Relaxed structures: Y3AlO6

Hydrostatic pressure was applied to Y3AlO6. The atoms and the lattice relaxed at each pressure.

Y3AlO6 (R3), at 3 GPa, relaxed in PBEsol (VASP):
{"group": "R3", "cell": {"a": 5.499, "c": 13.996}, "sites": [["Al", "3a", 0, 0, 0.8494], ["O", "9b", 0.0061, 0.3915, 0.5838], ["O", "9b", 0.0726, 0.6915, 0.426], ["Y", "3a", 0, 0, 0.1335], ["Y", "3a", 0, 0, 0.3574], ["Y", "3a", 0, 0, 0.6302]]}

Y3AlO6 (R3), at 3 GPa, relaxed in r2SCAN (VASP):
{"group": "R3", "cell": {"a": 5.517, "c": 14.05}, "sites": [["Al", "3a", 0, 0, 0.8492], ["O", "9b", 0.0083, 0.3934, 0.5836], ["O", "9b", 0.0738, 0.6927, 0.4265], ["Y", "3a", 0, 0, 0.1332], ["Y", "3a", 0, 0, 0.3572], ["Y", "3a", 0, 0, 0.6299]]}

Y3AlO6 (R3), at 6 GPa, relaxed in PBEsol (VASP):
{"group": "R3", "cell": {"a": 5.48, "c": 13.83}, "sites": [["Al", "3a", 0, 0, 0.1503], ["O", "9b", 0.0258, 0.7403, 0.2403], ["O", "9b", 0.0596, 0.3402, 0.749], ["Y", "3a", 0, 0, 0.3709], ["Y", "3a", 0, 0, 0.6426], ["Y", "3a", 0, 0, 0.8683]]}

Y3AlO6 (R3), at 6 GPa, relaxed in r2SCAN (VASP):
{"group": "R3", "cell": {"a": 5.499, "c": 13.882}, "sites": [["Al", "3a", 0, 0, 0.8495], ["O", "9b", 0.009, 0.3948, 0.5842], ["O", "9b", 0.0748, 0.6938, 0.4269], ["Y", "3a", 0, 0, 0.1313], ["Y", "3a", 0, 0, 0.3571], ["Y", "3a", 0, 0, 0.6287]]}

Y3AlO6 (R3), at 9 GPa, relaxed in PBEsol (VASP):
{"group": "R3", "cell": {"a": 5.465, "c": 13.655}, "sites": [["Al", "3a", 0, 0, 0.1499], ["O", "9b", 0.0267, 0.7413, 0.2399], ["O", "9b", 0.061, 0.3409, 0.7484], ["Y", "3a", 0, 0, 0.3723], ["Y", "3a", 0, 0, 0.6425], ["Y", "3a", 0, 0, 0.8704]]}

Y3AlO6 (R3), at 12 GPa, relaxed in PBEsol (VASP):
{"group": "R3", "cell": {"a": 5.452, "c": 13.484}, "sites": [["Al", "3a", 0, 0, 0.1496], ["O", "9b", 0.0275, 0.7421, 0.2395], ["O", "9b", 0.0623, 0.3417, 0.7477], ["Y", "3a", 0, 0, 0.3735], ["Y", "3a", 0, 0, 0.6425], ["Y", "3a", 0, 0, 0.8726]]}

Y3AlO6 (R3), at 12 GPa, relaxed in r2SCAN (VASP):
{"group": "R3", "cell": {"a": 5.471, "c": 13.539}, "sites": [["Al", "3a", 0, 0, 0.8502], ["O", "9b", 0.0107, 0.3976, 0.5856], ["O", "9b", 0.0767, 0.6957, 0.4277], ["Y", "3a", 0, 0, 0.1267], ["Y", "3a", 0, 0, 0.3571], ["Y", "3a", 0, 0, 0.626]]}
